Relaxed structures: SnGe2SiO8

In SnGe2SiO8, every Ge atom was replaced by C or Hf. Each began in the structure of SnGe2SiO8, and the atoms and the lattice relaxed within its symmetry.

SnHf2SiO8 (Immm), held on the lattice of SnGe2SiO8, relaxed in PBEsol (VASP):
{"group": "Immm", "cell": {"a": 5.85, "b": 6.257, "c": 6.387}, "sites": [["Hf", "4e", 0.246, 0, 0], ["O", "4i", 0, 0, 0.2191], ["O", "4j", 0, 0.5, 0.2983], ["O", "8n", 0.2177, 0.1867, 0.5], ["Si", "2c", 0, 0, 0.5], ["Sn", "2d", 0, 0.5, 0]]}
